Computed properties of Ag2FBr (P4/nmm)

Ag2FBr was built from Ag2ClBr (P21/m; itself made from AgCl by substitution) by replacing Cl by F.

Method
Structure relaxed by PBE in the program Quantum ESPRESSO. Also run on that structure: the hybrid HSE06@PBE (GPAW). Relaxed separately: the machine-learned potential PET-MAD-S 1.6.

Computing times, on virtual CPUs of a shared server
Method | k-points | One run
PBE (Quantum ESPRESSO) | 7×7×3 | 2.3 min on 2 CPUs
HSE06@PBE (GPAW) | 4×4×2 | not given
PET-MAD-S 1.6 | n/a | under 1 s on 1 CPU
One run is the wall time to compute the 8-atom cell from scratch, at fixed geometry with those k-points, plus any analysis of its bands, orbitals and charges, which differs between methods.

A machine-learned potential finds that this structure, once disturbed, distorts and gains at least 26 meV per atom. Relaxed with PBE (VASP) in place of PBE (Quantum ESPRESSO), this cell has proportions that differ by 8%, so its geometry is uncertain. The formation energy's elemental references include the Br2 molecule.

Structure
The crystal is tetragonal (P4/nmm). Its primitive cell in extended XYZ format, in Å:
8
Lattice="3.9789 0 0.1978 0 3.9838 0 -0.5299 0 10.6577" pbc="T T T"
F 2.934 2.988 1.159
F 0.515 0.996 9.697
Br 0.805 0.996 3.86
Br 2.644 2.988 6.995
Ag 0.935 0.996 1.254
Ag 2.816 2.988 3.531
Ag 0.633 0.996 7.325
Ag 2.514 2.988 9.601

Properties
Property | Method and value
Band gap (eV) | PBE gives 0.62, HSE06@PBE gives 1.77
Formation energy (eV/atom) | PBE gives −0.667, PET-MAD-S 1.6 gives −0.834
Volume per atom (Å³) | PBE gives 21.17, PET-MAD-S 1.6 gives 19.95
Harmonic-mean electron mass (m_e) | PBE gives 0.276

In PBE the gap is indirect; the valence edge is mainly Br p and Ag d. In VASP, PBE gives a band gap of 0.95 eV, a volume per atom of 21.61 Å³ and a harmonic-mean electron mass of 0.327 m_e. RevPBE in the program VASP disagrees on the volume per atom, giving 25.26 Å³. mBJ in the program VASP has no result, as it failed a test of convergence.

Stability
At 0 K, PBE finds it unstable against strain, though local-orbital PBE+D3 in the program SIESTA finds no imaginary vibration at the zone centre.